Orthorhombic Zr2AlSb from first principles

Zr2AlSb was built from Zr2AlBi (Pmn21; itself made from HfSi by substitution) by replacing Bi by Sb.

Method
We optimised the atoms and lattice with plane-wave PBEsol in VASP, keeping the symmetry. For comparison we relaxed it with the machine-learned potential MACE-MPA-0.

Computing times, on virtual CPUs of a shared server
Method | k-points | One run
PBEsol (VASP) | 10×6×7 | 4.5 min on 2 CPUs
MACE-MPA-0 | n/a | under 1 s on 1 CPU
One run is the wall time to compute the 8-atom cell from scratch, at fixed geometry with those k-points, plus any analysis of its bands, orbitals and charges, which differs between methods.

Structure
data_Zr2AlSb
_symmetry_space_group_name_H-M 'Pmn21'
_symmetry_Int_Tables_number 31
_cell_length_a 4.078
_cell_length_b 7.244
_cell_length_c 5.596
_cell_angle_alpha 90
_cell_angle_beta 90
_cell_angle_gamma 90
loop_
_atom_site_label
_atom_site_fract_x
_atom_site_fract_y
_atom_site_fract_z
Al1 0 0.2003 0.8405
Zr1 0 0.0694 0.3759
Zr2 0 0.5799 0.136
Sb1 0 0.7057 0.6476

Properties
Property | Method and value
Formation energy (eV/atom) | PBEsol gives −0.609, MACE-MPA-0 gives −0.555
Volume per atom (Å³) | PBEsol gives 20.66, MACE-MPA-0 gives 21.01
Bulk modulus (GPa) | MACE-MPA-0 gives 107

It has no band gap in PBEsol.

Stability
At 0 K, MACE-MPA-0 finds no imaginary vibration in a supercell of 32 atoms.